Crystal record: MgZn4CdHg4Se4Te6 (P1)

This crystal was modelled from Cd3Hg2Se2Te3 (Cm; itself made from CdTe by substitution) by replacing 66.7% of the Cd by Zn in an ordered pattern, then rearranging the Zn and Cd atoms into a pattern of space group P1, then replacing 50% of the Cd by Mg in an ordered pattern.

The geometry is from r2SCAN (VASP, 450 eV cutoff). Single-point runs followed with the hybrid HSE06 (VASP).

Computing times, on virtual CPUs of a shared Intel Xeon server
Method | k-points | One run
r2SCAN (VASP) | 3×3×3 | not given
r2SCAN (GPAW) | 3×3×3 | 23 min on 8 CPUs
rSCAN (GPAW) | 3×3×3 | 23 min on 8 CPUs
SOGGA11-X (VASP) | 2×2×1 | not given
HSE06 (VASP) | 2×2×1 | not given
One run is the wall time to compute the 20-atom cell from scratch, at fixed geometry with those k-points, plus any analysis of its bands, orbitals and charges, which differs between methods.

Spin-orbit coupling is left out of the properties listed below, though the crystal holds Hg and Te.

Property | r2SCAN | HSE06
Band gap (eV) | 0.61 | 1.07
Formation energy (eV/atom) | −0.508 | n/a
Volume per atom (Å³) | 29.90 | n/a
Harmonic-mean electron mass (m_e) | 0.064 | n/a

In r2SCAN the gap is direct in this ordered cell; the valence edge is mainly Te p and Se p. SOGGA11-X typically makes a semiconductor's gap 1.6 eV too wide. The hybrid SOGGA11-X in the program VASP disagrees on the band gap, giving 2.54 eV. PBEsol in the program Quantum ESPRESSO disagrees on the band gap, giving 0.18 eV.

At 0 K, the machine-learned potential PET-MAD-S 1.6+D3(BJ) finds no imaginary vibration in a supercell of 80 atoms.

The crystal is triclinic (P1). Its primitive cell in fractional coordinates:
a, b, c = 7.589, 8.822, 9.803 Å; α, β, γ = 102.95°, 82.51°, 73.01°
Se 0.7646 0.1145 0.2333
Se 0.7647 0.6182 0.2288
Se 0.3309 0.9308 0.0464
Se 0.3427 0.4208 0.0328
Zn 0.0033 0.0017 0.009
Zn 0.0098 0.5002 0.0059
Zn 0.5871 0.3083 0.8102
Zn 0.194 0.6021 0.6105
Mg 0.5875 0.8051 0.8176
Cd 0.189 0.1068 0.6112
Te 0.9288 0.2376 0.8742
Te 0.9565 0.7268 0.8622
Te 0.5569 0.0325 0.6605
Te 0.5403 0.5223 0.656
Te 0.1654 0.8092 0.4508
Te 0.155 0.3357 0.4503
Hg 0.8029 0.8937 0.3894
Hg 0.7936 0.3996 0.3864
Hg 0.4129 0.6878 0.1793
Hg 0.4142 0.1964 0.1852